Crystal record: Ni9AlSn2 (I4/mmm)

This crystal was built from Pt9AlSn2 (P4/mmm) by replacing Pt by Ni, then rearranging the Al and Sn atoms into a pattern of space group I4/mmm.

The geometry is from r2SCAN (VASP, 450 eV cutoff) under symmetry constraints. Single-point runs followed with GAM (VASP). Values from PBEsol (VASP) and the machine-learned potential PET-OMat-S follow a separate relaxation.

Computing times, on virtual CPUs of a shared Intel Xeon server
Method | k-points | One run
r2SCAN (VASP) | 7×7×7 | 22 min on 16 CPUs
PBEsol (VASP) | 7×7×7 | 5.8 min on 16 CPUs
GAM (VASP) | 7×7×7 | 11 min on 12 CPUs
PET-OMat-S | n/a | under 1 s on 1 CPU
One run is the wall time to compute the 24-atom cell from scratch, at fixed geometry with those k-points, plus any analysis of its bands, orbitals and charges, which differs between methods.

r2SCAN tends to overstate a metal's moments. GAM is a nonseparable gradient functional of the Minnesota family, made for molecules, including those with transition metals. The density of states is a broadened average over interpolated bands, and can be 20% or more from the value at the Fermi level itself. The spins were started parallel, and another order may lie lower.

data_Ni9AlSn2
_symmetry_space_group_name_H-M 'I4/mmm'
_symmetry_Int_Tables_number 139
_cell_length_a 5.155
_cell_length_b 5.155
_cell_length_c 21.806
_cell_angle_alpha 90
_cell_angle_beta 90
_cell_angle_gamma 90
loop_
_atom_site_label
_atom_site_fract_x
_atom_site_fract_y
_atom_site_fract_z
Al1 0 0 0.1685
Sn1 0 0 0.3327
Sn2 0 0 0.5
Sn3 0 0 0
Ni1 0 0.5 0.168
Ni2 0.2446 0.2446 0.0863
Ni3 0 0.5 0
Ni4 0.25 0.25 0.25

Formation energy (eV/atom): r2SCAN gives −0.220, PBEsol gives −0.289, PET-OMat-S gives −0.253
Spin moment per atom (μB): r2SCAN gives 0.11, PBEsol gives 0.04, GAM gives 0.06
Volume per atom (Å³): r2SCAN gives 12.07, PBEsol gives 11.95, PET-OMat-S gives 12.37
Bulk modulus (GPa): PET-OMat-S gives 168
Density of states within 0.4 eV of E_F (states/eV per atom): r2SCAN gives 0.68, PBEsol gives 0.98, GAM gives 1.01

It has no band gap in r2SCAN, and the states at the Fermi level are mainly Ni d.

At 0 K, PET-OMat-S finds no imaginary vibration at the zone centre. In r2SCAN another ordering, of space group P4/mmm, lies 6 meV/atom lower.